Relaxed structures: W4S5Se3

One point defect at a time was put into W4S5Se3: Se-on-S antisite (site 5 of 5); S-on-Se antisite (site 3 of 3); W vacancy (site 1 of 4). The perfect cell has 24 atoms. Its lattice was held, and the atoms relaxed.

W4S5Se3 (P1), relaxed in PBE+D3(BJ) (VASP):
24
Lattice="-1.1232 3.2009 5.4183 1.1232 3.2009 -5.4183 -12.7163 -1.6004 0.059" pbc="T T T"
W -2.278 3.201 -4.245
S -10.477 1.6 -3.242
S -4.159 3.201 -2.754
Se -7.272 1.6 -2.58
Se -0.958 3.201 -2.083
W -2.845 1.601 -1.533
W -2.845 4.802 -1.533
W -9.344 1.6 -1.11
S -11.061 0 -0.537
S -11.061 3.201 -0.537
Se -4.919 1.601 -0.074
Se -4.919 4.802 -0.074
S -8.006 0 0.098
S -8.006 3.201 0.098
S -1.707 1.601 0.583
S -1.707 4.802 0.583
W -3.402 3.201 1.174
W -9.901 0 1.575
W -9.901 3.2 1.575
S -11.6 1.6 2.176
S -5.282 3.201 2.665
Se -8.395 1.6 2.838
Se -2.081 3.201 3.336
W -10.467 1.6 4.308

A neutral Se-on-S antisite (site 5 of 5) in W4S5Se3 (P1), 24-atom cell, relaxed in PBE+D3(BJ) (VASP):
24
Lattice="-1.1232 3.2009 5.4183 1.1232 3.2009 -5.4183 -12.7163 -1.6004 0.059" pbc="T T T"
W -2.247 3.2 -4.271
S -10.487 1.602 -3.229
Se -4.294 3.2 -2.801
Se -7.287 1.595 -2.565
Se -0.956 3.2 -2.098
W -2.821 1.587 -1.537
W -2.821 4.814 -1.537
W -9.355 1.601 -1.095
S -11.072 0.001 -0.521
S -11.073 3.201 -0.525
Se -4.894 1.601 -0.085
Se -4.894 4.8 -0.085
S -8.015 0 0.111
S -8.015 3.201 0.112
S -1.677 1.603 0.574
S -1.677 4.798 0.574
W -3.377 3.2 1.163
W -9.91 0 1.59
W -9.914 3.201 1.586
S -11.609 1.6 2.189
S -5.258 3.2 2.654
Se -8.41 1.606 2.854
Se -2.052 3.201 3.324
W -10.479 1.601 4.323

A neutral S-on-Se antisite (site 3 of 3) in W4S5Se3 (P1), 24-atom cell, relaxed in PBE+D3(BJ) (VASP):
24
Lattice="-1.1232 3.2009 5.4183 1.1232 3.2009 -5.4183 -12.7163 -1.6004 0.059" pbc="T T T"
W -2.257 3.2 -4.224
S -10.489 1.601 -3.242
S -4.159 3.2 -2.754
Se -7.281 1.601 -2.583
S -1.096 3.2 -2.11
W -2.819 1.613 -1.535
W -2.818 4.788 -1.535
W -9.352 1.601 -1.112
S -11.072 0.004 -0.541
S -11.072 3.198 -0.541
Se -4.891 1.597 -0.07
Se -4.891 4.803 -0.07
S -8.014 0 0.096
S -8.014 3.202 0.096
S -1.682 1.6 0.588
S -1.682 4.801 0.588
W -3.378 3.2 1.179
W -9.911 0 1.572
W -9.911 3.203 1.572
S -11.608 1.601 2.174
S -5.255 3.2 2.674
Se -8.406 1.602 2.836
Se -2.058 3.2 3.341
W -10.478 1.601 4.307

A neutral W vacancy (site 1 of 4) in W4S5Se3 (P1), 24-atom cell, relaxed in PBE+D3(BJ) (VASP):
23
Lattice="-1.1232 3.2009 5.4183 1.1232 3.2009 -5.4183 -12.7163 -1.6004 0.059" pbc="T T T"
S -10.482 1.604 -3.262
S -3.836 3.195 -2.994
Se -7.27 1.602 -2.606
Se -0.861 3.202 -1.744
W -2.861 1.671 -1.516
W -2.86 4.717 -1.507
W -9.344 1.6 -1.132
S -11.053 -0.007 -0.56
S -11.058 3.206 -0.557
Se -4.956 1.768 -0.181
Se -4.988 4.579 -0.202
S -8.002 -0.001 0.074
S -8.019 3.199 0.085
S -1.84 1.55 0.689
S -1.924 4.935 0.71
W -3.337 3.202 1.192
W -9.902 -0.001 1.55
W -9.91 3.202 1.556
S -11.607 1.597 2.154
S -5.23 3.197 2.698
Se -8.391 1.599 2.806
Se -2.125 3.2 3.417
W -10.46 1.598 4.283
